Trigonal WMo2TaN4 from first principles

WMo2TaN4 was modelled from WMo2RuN4 (P-3m1; itself made from MoN by substitution) by replacing Ru by Ta.

How was it computed?
PBEsol: plane-wave DFT (VASP), gave the structure
PET-OMat-S: machine-learned potential, relaxed for itself
BLYP: plane-wave DFT (Quantum ESPRESSO), relaxed for itself

Computing times, on virtual CPUs of a shared server
Method | k-points | One run
PBEsol (VASP) | 16×16×4 | not given
BLYP (Quantum ESPRESSO) | 16×16×4 | 93 s on 8 CPUs
SCAN (GPAW) | 16×16×4 | not given
PET-OMat-S | n/a | under 1 s on 1 CPU
One run is the wall time to compute the 8-atom cell from scratch, at fixed geometry with those k-points, plus any analysis of its bands, orbitals and charges, which differs between methods.

The density of states is a broadened average over interpolated bands, and can be 20% or more from the value at the Fermi level itself.

Where are the atoms?
The crystal is trigonal (P-3m1). Its primitive cell in JSON:
{"lattice_angstrom": [[1.4228, -2.4644, 0.0], [1.4228, 2.4644, 0.0], [0.0, 0.0, 11.4806]], "species": ["N", "N", "N", "N", "Mo", "Mo", "Ta", "W"], "fractional": [[0.6667, 0.3333, 0.3684], [0.3333, 0.6667, 0.6316], [0.3333, 0.6667, 0.8724], [0.6667, 0.3333, 0.1276], [0.0, 0.0, 0.2482], [0.0, 0.0, 0.7518], [0.0, 0.0, 0.5], [0.0, 0.0, 0.0]]}

What does the calculation predict?
Formation energy (eV/atom): PBEsol gives −0.681, PET-OMat-S gives −0.533, BLYP gives −0.363
Volume per atom (Å³): PBEsol gives 10.06, PET-OMat-S gives 10.33, BLYP gives 10.74
Bulk modulus (GPa): PET-OMat-S gives 362
Density of states at E_F (states/eV per atom): PBEsol gives 0.35, BLYP gives 0.39

It has no band gap in PBEsol, and the states at the Fermi level are mainly Mo d and W d.

What is known of its stability?
At 0 K, PET-OMat-S finds no imaginary vibration in a supercell of 32 atoms.